Relaxed structures: SbInS3

In SbInS3, a fraction x of the In atoms was replaced by Ga. Every composition used one cell of 10 atoms with 2 of these sites, and the atoms and the lattice relaxed.

SbInS3 (R3c), relaxed in r2SCAN (our DFT code):
{"group": "R3c", "cell": {"a": 6.934, "c": 18.341}, "sites": [["In", "6a", 0, 0, 0.211], ["S", "18b", 0.0735, 0.3623, 0.2722], ["Sb", "6a", 0, 0, 0.0185]]}

SbInS3 (R3c), relaxed in LDA (VASP):
{"group": "R3c", "cell": {"a": 6.782, "c": 17.676}, "sites": [["In", "6a", 0, 0, 0.2871], ["S", "18b", 0.0291, 0.3029, 0.3924], ["Sb", "6a", 0, 0, 0.4896]]}

SbInS3 (R3c), relaxed in revTPSS (VASP):
{"group": "R3c", "cell": {"a": 6.929, "c": 18.191}, "sites": [["In", "6a", 0, 0, 0.289], ["S", "18b", 0.0305, 0.403, 0.0605], ["Sb", "6a", 0, 0, 0.4835]]}

SbInS3 (R3c), relaxed in SCAN+rVV10 (VASP):
{"group": "R3c", "cell": {"a": 6.847, "c": 18.032}, "sites": [["In", "6a", 0, 0, 0.2121], ["S", "18b", 0.0627, 0.3623, 0.2734], ["Sb", "6a", 0, 0, 0.0138]]}

SbInS3 (R3c), relaxed in WC (SIESTA):
{"group": "R3c", "cell": {"a": 6.89, "c": 17.81}, "sites": [["In", "6a", 0, 0, 0.2855], ["S", "18b", 0.0274, 0.3014, 0.392], ["Sb", "6a", 0, 0, 0.4925]]}

Sb2InGaS6 (R3), unstable to distortion according to a learned potential, relaxed in PBEsol (our DFT code):
{"group": "R3", "cell": {"a": 6.742, "c": 17.425}, "sites": [["Ga", "3a", 0, 0, 0.2109], ["In", "3a", 0, 0, 0.7136], ["S", "9b", 0.0675, 0.3462, 0.2729], ["S", "9b", 0.0734, 0.7033, 0.7766], ["Sb", "3a", 0, 0, 0.0086], ["Sb", "3a", 0, 0, 0.5104]]}

Sb2InGaS6 (R3), unstable to distortion according to a learned potential, relaxed in LDA (VASP):
{"group": "R3", "cell": {"a": 6.695, "c": 17.197}, "sites": [["Ga", "3a", 0, 0, 0.2111], ["In", "3a", 0, 0, 0.7144], ["S", "9b", 0.0666, 0.3452, 0.2737], ["S", "9b", 0.0729, 0.7024, 0.777], ["Sb", "3a", 0, 0, 0.0059], ["Sb", "3a", 0, 0, 0.5086]]}

Sb2InGaS6 (R3), unstable to distortion according to a learned potential, relaxed in revTPSS (VASP):
{"group": "R3", "cell": {"a": 6.818, "c": 17.659}, "sites": [["Ga", "3a", 0, 0, 0.7893], ["In", "3a", 0, 0, 0.2881], ["S", "9b", 0.0133, 0.4082, 0.0615], ["S", "9b", 0.0351, 0.6223, 0.557], ["Sb", "3a", 0, 0, 0.4875], ["Sb", "3a", 0, 0, 0.9873]]}

Sb2InGaS6 (R3), unstable to distortion according to a learned potential, relaxed in SCAN+rVV10 (VASP):
{"group": "R3", "cell": {"a": 6.757, "c": 17.528}, "sites": [["Ga", "3a", 0, 0, 0.7885], ["In", "3a", 0, 0, 0.2872], ["S", "9b", 0.0118, 0.4018, 0.0608], ["S", "9b", 0.0342, 0.6269, 0.5569], ["Sb", "3a", 0, 0, 0.4893], ["Sb", "3a", 0, 0, 0.9899]]}

Sb2InGaS6 (R3), unstable to distortion according to a learned potential, relaxed in HSE06 (VASP):
{"group": "R3", "cell": {"a": 6.807, "c": 17.946}, "sites": [["Ga", "3a", 0, 0, 0.787], ["In", "3a", 0, 0, 0.2879], ["S", "9b", 0.0151, 0.4133, 0.0636], ["S", "9b", 0.0328, 0.6163, 0.5584], ["Sb", "3a", 0, 0, 0.4848], ["Sb", "3a", 0, 0, 0.9823]]}

Sb2InGaS6 (R3), unstable to distortion according to a learned potential, relaxed in WC (SIESTA):
{"group": "R3", "cell": {"a": 6.797, "c": 17.384}, "sites": [["Ga", "3a", 0, 0, 0.7882], ["In", "3a", 0, 0, 0.2846], ["S", "9b", 0.0133, 0.3986, 0.0592], ["S", "9b", 0.0341, 0.7385, 0.8893], ["Sb", "3a", 0, 0, 0.4935], ["Sb", "3a", 0, 0, 0.9963]]}

SbGaS3 (R3c), unstable to distortion according to a learned potential, relaxed in PBEsol (our DFT code):
{"group": "R3c", "cell": {"a": 6.64, "c": 16.953}, "sites": [["Ga", "6a", 0, 0, 0.2866], ["S", "18b", 0.0197, 0.4139, 0.0578], ["Sb", "6a", 0, 0, 0.4941]]}

SbGaS3 (R3c), unstable to distortion according to a learned potential, relaxed in LDA (VASP):
{"group": "R3c", "cell": {"a": 6.595, "c": 16.724}, "sites": [["Ga", "6a", 0, 0, 0.2862], ["S", "18b", 0.0196, 0.414, 0.0572], ["Sb", "6a", 0, 0, 0.4963]]}

SbGaS3 (R3c), unstable to distortion according to a learned potential, relaxed in HSE06 (VASP):
{"group": "R3c", "cell": {"a": 6.696, "c": 17.539}, "sites": [["Ga", "6a", 0, 0, 0.2835], ["S", "18b", 0.0189, 0.4204, 0.0611], ["Sb", "6a", 0, 0, 0.4873]]}

SbGaS3 (R3c), unstable to distortion according to a learned potential, relaxed in WC (SIESTA):
{"group": "R3c", "cell": {"a": 6.695, "c": 16.94}, "sites": [["Ga", "6a", 0, 0, 0.2139], ["S", "18b", 0.0788, 0.3535, 0.2767], ["Sb", "6a", 0, 0, 0.0021]]}
